Cs3MoO3Br3 (R3)

This crystal was derived from Cs3MoO3F3 (R3) by replacing F by Br.

Method
Structure relaxed by HSE06 in the program VASP. Also run on that structure: SCAN (GPAW). Relaxed separately: r2SCAN (VASP) and the machine-learned potential PET-MAD-S 1.6+D3(BJ).

Computing times, on virtual CPUs of a shared Intel Xeon server
Method | k-points | One run
HSE06 (VASP) | 3×3×3 | not given
r2SCAN (VASP) | 5×5×5 | not given
SCAN (GPAW) | 5×5×5 | 12 min on 8 CPUs
TM (VASP) | 5×5×5 | not given
HSEsol (VASP) | 3×3×3 | not given
PET-MAD-S 1.6+D3(BJ) | n/a | under 1 s on 1 CPU
One run is the wall time to compute the 10-atom cell from scratch, at fixed geometry with those k-points, plus any analysis of its bands, orbitals and charges, which differs between methods. Semilocal runs correct the energies, forces and stresses of HSE06 (VASP) for a coarse k-mesh, and a single run's time leaves them out.

An atom moved by 0.9 Å as the cell relaxed, so its bonds may not be those that it was built with. A machine-learned potential finds that this structure, once disturbed, distorts and gains at least 20 meV per atom. The formation energy's elemental references include the Br2 molecule. The HSE06 k-mesh is coarse, which can put its gap about 0.05 eV off.

Structure
data_Cs3MoO3Br3
_symmetry_space_group_name_H-M 'R3'
_symmetry_Int_Tables_number 146
_cell_length_a 7.7
_cell_length_b 7.7
_cell_length_c 18.468
_cell_angle_alpha 90
_cell_angle_beta 90
_cell_angle_gamma 120
loop_
_atom_site_label
_atom_site_fract_x
_atom_site_fract_y
_atom_site_fract_z
O1 0.4355 0.1807 0.1484
Br1 0.5494 0.0249 0.0049
Mo1 0 0 0.7755
Cs1 0 0 0.9753
Cs2 0 0 0.199
Cs3 0 0 0.4922

Stability
At 0 K, PET-MAD-S 1.6+D3(BJ) finds a vibration that is very soft or unstable.

Properties
Band gap (eV): HSE06 gives 3.93, r2SCAN gives 2.98, SCAN gives 3.06
Formation energy (eV/atom): HSE06 gives −1.842, r2SCAN gives −2.015
Volume per atom (Å³): HSE06 gives 31.61, r2SCAN gives 30.90, PET-MAD-S 1.6+D3(BJ) gives 30.00
Harmonic-mean hole mass (m_e): HSE06 gives 1.62, r2SCAN gives 1.55

In HSE06 the gap is nearly direct; the valence edge is mainly Br p.